Relaxed structures: Ta2AlC

In Ta2AlC, one Al atom in 8 was replaced by Sb, Pt or Au. All runs used one cell of 32 atoms, in which the atoms and the lattice relaxed.

Sb substituting for Al in Ta2AlC (P63/mmc), 1 in 8, relaxed in r2SCAN (our DFT code):
{"group": "P-6m2", "cell": {"a": 6.19, "c": 13.907}, "sites": [["Al", "1f", "2/3", "1/3", 0.5], ["Al", "3j", 0.5009, 0.0018, 0], ["Al", "3k", 0.1664, 0.3327, 0.5], ["C", "2h", "1/3", "2/3", 0.2511], ["C", "6n", 0.3332, 0.1666, 0.251], ["Sb", "1a", 0, 0, 0], ["Ta", "2g", 0, 0, 0.3405], ["Ta", "2i", "2/3", "1/3", 0.1607], ["Ta", "6n", 0.1673, 0.3346, 0.1619], ["Ta", "6n", 0.5003, 0.0005, 0.3402]]}

Sb substituting for Al in Ta2AlC (P63/mmc), 1 in 8, relaxed in PBEsol (our DFT code):
{"group": "P-6m2", "cell": {"a": 6.174, "c": 13.829}, "sites": [["Al", "1f", "2/3", "1/3", 0.5], ["Al", "3j", 0.5012, 0.0025, 0], ["Al", "3k", 0.1664, 0.3328, 0.5], ["C", "2h", "1/3", "2/3", 0.2512], ["C", "6n", 0.3332, 0.1666, 0.251], ["Sb", "1a", 0, 0, 0], ["Ta", "2g", 0, 0, 0.34], ["Ta", "2i", "2/3", "1/3", 0.1613], ["Ta", "6n", 0.1673, 0.3346, 0.1623], ["Ta", "6n", 0.5003, 0.0006, 0.3397]]}

Sb substituting for Al in Ta2AlC (P63/mmc), 1 in 8, relaxed in N12 (VASP):
{"group": "P-6m2", "cell": {"a": 6.158, "c": 13.769}, "sites": [["Al", "1f", "2/3", "1/3", 0.5], ["Al", "3j", 0.5006, 0.0013, 0], ["Al", "3k", 0.1663, 0.3327, 0.5], ["C", "2h", "1/3", "2/3", 0.2509], ["C", "6n", 0.3334, 0.1667, 0.2506], ["Sb", "1a", 0, 0, 0], ["Ta", "2g", 0, 0, 0.3387], ["Ta", "2i", "2/3", "1/3", 0.1619], ["Ta", "6n", 0.1675, 0.335, 0.1627], ["Ta", "6n", 0.5003, 0.0006, 0.3386]]}

Sb substituting for Al in Ta2AlC (P63/mmc), 1 in 8, relaxed in r2SCAN+SOC (our DFT code):
{"group": "P-6m2", "cell": {"a": 6.189, "c": 13.893}, "sites": [["Al", "1f", "2/3", "1/3", 0.5], ["Al", "3j", 0.501, 0.0019, 0], ["Al", "3k", 0.1665, 0.3329, 0.5], ["C", "2h", "1/3", "2/3", 0.251], ["C", "6n", 0.3332, 0.1666, 0.251], ["Sb", "1a", 0, 0, 0], ["Ta", "2g", 0, 0, 0.3405], ["Ta", "2i", "2/3", "1/3", 0.1608], ["Ta", "6n", 0.1673, 0.3345, 0.1618], ["Ta", "6n", 0.5002, 0.0005, 0.3402]]}

Sb substituting for Al in Ta2AlC (P63/mmc), 1 in 8, relaxed in HSE06 (our DFT code):
{"group": "P-6m2", "cell": {"a": 6.195, "c": 13.836}, "sites": [["Al", "1f", "2/3", "1/3", 0.5], ["Al", "3j", 0.5015, 0.003, 0], ["Al", "3k", 0.1665, 0.3329, 0.5], ["C", "2h", "1/3", "2/3", 0.251], ["C", "6n", 0.3332, 0.1666, 0.2509], ["Sb", "1a", 0, 0, 0], ["Ta", "2g", 0, 0, 0.3399], ["Ta", "2i", "2/3", "1/3", 0.1615], ["Ta", "6n", 0.1672, 0.3343, 0.1624], ["Ta", "6n", 0.5003, 0.0005, 0.3395]]}

Pt substituting for Al in Ta2AlC (P63/mmc), 1 in 8, relaxed in r2SCAN (our DFT code):
{"group": "P-6m2", "cell": {"a": 6.16, "c": 13.945}, "sites": [["Al", "1f", "2/3", "1/3", 0.5], ["Al", "3j", 0.5042, 0.0085, 0], ["Al", "3k", 0.1657, 0.3315, 0.5], ["C", "2h", "1/3", "2/3", 0.2493], ["C", "6n", 0.3332, 0.1666, 0.2499], ["Pt", "1a", 0, 0, 0], ["Ta", "2g", 0, 0, 0.339], ["Ta", "2i", "2/3", "1/3", 0.1631], ["Ta", "6n", 0.0006, 0.5003, 0.3402], ["Ta", "6n", 0.1667, 0.3333, 0.1606]]}

Pt substituting for Al in Ta2AlC (P63/mmc), 1 in 8, relaxed in PBEsol (our DFT code):
{"group": "P-6m2", "cell": {"a": 6.145, "c": 13.859}, "sites": [["Al", "1f", "2/3", "1/3", 0.5], ["Al", "3j", 0.5039, 0.0078, 0], ["Al", "3k", 0.1658, 0.3315, 0.5], ["C", "2h", "1/3", "2/3", 0.2494], ["C", "6n", 0.3334, 0.1667, 0.2499], ["Pt", "1a", 0, 0, 0], ["Ta", "2g", 0, 0, 0.3387], ["Ta", "2i", "2/3", "1/3", 0.1631], ["Ta", "6n", 0.0005, 0.5002, 0.3397], ["Ta", "6n", 0.1665, 0.333, 0.161]]}

Pt substituting for Al in Ta2AlC (P63/mmc), 1 in 8, relaxed in N12 (VASP):
{"group": "P-6m2", "cell": {"a": 6.13, "c": 13.813}, "sites": [["Al", "1f", "2/3", "1/3", 0.5], ["Al", "3j", 0.5049, 0.0098, 0], ["Al", "3k", 0.1652, 0.3304, 0.5], ["C", "2h", "1/3", "2/3", 0.2496], ["C", "6n", 0.3334, 0.1667, 0.25], ["Pt", "1a", 0, 0, 0], ["Ta", "2g", 0, 0, 0.3376], ["Ta", "2i", "2/3", "1/3", 0.164], ["Ta", "6n", 0.0004, 0.5002, 0.3389], ["Ta", "6n", 0.1669, 0.3339, 0.1621]]}

Pt substituting for Al in Ta2AlC (P63/mmc), 1 in 8, relaxed in r2SCAN+SOC (our DFT code):
{"group": "P-6m2", "cell": {"a": 6.155, "c": 13.943}, "sites": [["Al", "1f", "2/3", "1/3", 0.5], ["Al", "3j", 0.5042, 0.0083, 0], ["Al", "3k", 0.1658, 0.3316, 0.5], ["C", "2h", "1/3", "2/3", 0.2492], ["C", "6n", 0.3333, 0.1666, 0.2499], ["Pt", "1a", 0, 0, 0], ["Ta", "2g", 0, 0, 0.339], ["Ta", "2i", "2/3", "1/3", 0.1631], ["Ta", "6n", 0.0006, 0.5003, 0.3402], ["Ta", "6n", 0.1666, 0.3332, 0.1605]]}

Pt substituting for Al in Ta2AlC (P63/mmc), 1 in 8, relaxed in HSE06 (our DFT code):
{"group": "P-6m2", "cell": {"a": 6.156, "c": 13.913}, "sites": [["Al", "1f", "2/3", "1/3", 0.5], ["Al", "3j", 0.5042, 0.0085, 0], ["Al", "3k", 0.1655, 0.331, 0.5], ["C", "2h", "1/3", "2/3", 0.2494], ["C", "6n", 0.3333, 0.1667, 0.2499], ["Pt", "1a", 0, 0, 0], ["Ta", "2g", 0, 0, 0.3383], ["Ta", "2i", "2/3", "1/3", 0.1636], ["Ta", "6n", 0.0005, 0.5002, 0.3398], ["Ta", "6n", 0.1668, 0.3335, 0.1613]]}

Au substituting for Al in Ta2AlC (P63/mmc), 1 in 8, relaxed in r2SCAN (our DFT code):
{"group": "P-6m2", "cell": {"a": 6.161, "c": 13.999}, "sites": [["Al", "1f", "2/3", "1/3", 0.5], ["Al", "3j", 0.5006, 0.0013, 0], ["Al", "3k", 0.1662, 0.3324, 0.5], ["Au", "1a", 0, 0, 0], ["C", "2h", "1/3", "2/3", 0.2501], ["C", "6n", 0.3335, 0.1668, 0.2508], ["Ta", "2g", 0, 0, 0.34], ["Ta", "2i", "2/3", "1/3", 0.1625], ["Ta", "6n", 0.0002, 0.5001, 0.3407], ["Ta", "6n", 0.1668, 0.3335, 0.1623]]}

Au substituting for Al in Ta2AlC (P63/mmc), 1 in 8, relaxed in PBEsol (our DFT code):
{"group": "P-6m2", "cell": {"a": 6.146, "c": 13.914}, "sites": [["Al", "1f", "2/3", "1/3", 0.5], ["Al", "3j", 0.5011, 0.0022, 0], ["Al", "3k", 0.1662, 0.3323, 0.5], ["Au", "1a", 0, 0, 0], ["C", "2h", "1/3", "2/3", 0.2504], ["C", "6n", 0.3335, 0.1668, 0.2508], ["Ta", "2g", 0, 0, 0.3396], ["Ta", "2i", "2/3", "1/3", 0.1628], ["Ta", "6n", 0.0002, 0.5001, 0.3403], ["Ta", "6n", 0.1668, 0.3335, 0.1627]]}

Au substituting for Al in Ta2AlC (P63/mmc), 1 in 8, relaxed in N12 (VASP):
{"group": "P-6m2", "cell": {"a": 6.131, "c": 13.875}, "sites": [["Al", "1f", "2/3", "1/3", 0.5], ["Al", "3j", 0.5013, 0.0026, 0], ["Al", "3k", 0.1658, 0.3315, 0.5], ["Au", "1a", 0, 0, 0], ["C", "2h", "1/3", "2/3", 0.2507], ["C", "6n", 0.3336, 0.1668, 0.2509], ["Ta", "2g", 0, 0, 0.3386], ["Ta", "2i", "2/3", "1/3", 0.1637], ["Ta", "6n", 0.1672, 0.3343, 0.1638], ["Ta", "6n", 0.5, 0, 0.3395]]}

Au substituting for Al in Ta2AlC (P63/mmc), 1 in 8, relaxed in r2SCAN+SOC (our DFT code):
{"group": "P-6m2", "cell": {"a": 6.158, "c": 13.989}, "sites": [["Al", "1f", "2/3", "1/3", 0.5], ["Al", "3j", 0.5007, 0.0014, 0], ["Al", "3k", 0.1662, 0.3324, 0.5], ["Au", "1a", 0, 0, 0], ["C", "2h", "1/3", "2/3", 0.25], ["C", "6n", 0.3335, 0.1668, 0.2507], ["Ta", "2g", 0, 0, 0.34], ["Ta", "2i", "2/3", "1/3", 0.1625], ["Ta", "6n", 0.0003, 0.5001, 0.3407], ["Ta", "6n", 0.1667, 0.3334, 0.162]]}

Au substituting for Al in Ta2AlC (P63/mmc), 1 in 8, relaxed in HSE06 (our DFT code):
{"group": "P-6m2", "cell": {"a": 6.158, "c": 13.97}, "sites": [["Al", "1f", "2/3", "1/3", 0.5], ["Al", "3j", 0.5007, 0.0014, 0], ["Al", "3k", 0.1662, 0.3323, 0.5], ["Au", "1a", 0, 0, 0], ["C", "2h", "1/3", "2/3", 0.2503], ["C", "6n", 0.3335, 0.1667, 0.2509], ["Ta", "2g", 0, 0, 0.3394], ["Ta", "2i", "2/3", "1/3", 0.1631], ["Ta", "6n", 0.0002, 0.5001, 0.3403], ["Ta", "6n", 0.1668, 0.3336, 0.1629]]}
